Relaxed structures: K2PtC2

In K2PtC2, every K atom was replaced by Na, Rb or Cs. Each began in the structure of K2PtC2, and the atoms and the lattice relaxed within its symmetry.

Rb2PtC2 (P-3m1), held on the lattice of K2PtC2, relaxed in r2SCAN:
{"group": "P-3m1", "cell": {"a": 5.134, "c": 5.198}, "sites": [["C", "2c", 0, 0, 0.1214], ["Pt", "1b", 0, 0, 0.5], ["Rb", "2d", "1/3", "2/3", 0.7866]]}
